Relaxed structures: NbWS4

Sheets with different numbers of (100) layers were taken from layered NbWS4, stacked as in the bulk. Indices refer to the conventional cell of the ordered crystal (Cm). On the hexagonal axes of the simpler crystal in which Nb and W aren't told apart, (100) is of the type {0001}. Each sheet stands free in vacuum, and its atoms and in-plane lattice relaxed.

A sheet of NbWS4 (Cm), 1 layer, relaxed in rev-vdW-DF2 (VASP):
6
Lattice="5.6511 0 0 0 3.2556 0 0 0 16.1536" pbc="T T F"
S 3.738 0 6.534
S 0.97 1.628 6.502
Nb 0.027 0 8.076
W 2.803 1.628 8.076
S 3.738 0 9.618
S 0.97 1.628 9.65

A sheet of NbWS4 (Cm), 2 layers, relaxed in rev-vdW-DF2 (VASP):
12
Lattice="5.6475 0 0 0 3.2533 0 0 0 22.1652" pbc="T T F"
S 3.736 0 6.523
S 0.973 1.627 6.489
Nb 0.028 0 8.066
W 2.804 1.627 8.071
S 3.741 0 9.61
S 0.97 1.627 9.641
S 0.017 0 12.523
S 2.79 1.627 12.553
W 1.852 0 14.091
Nb 4.725 1.627 14.097
S 2.785 1.627 15.64
S 0.022 0 15.676
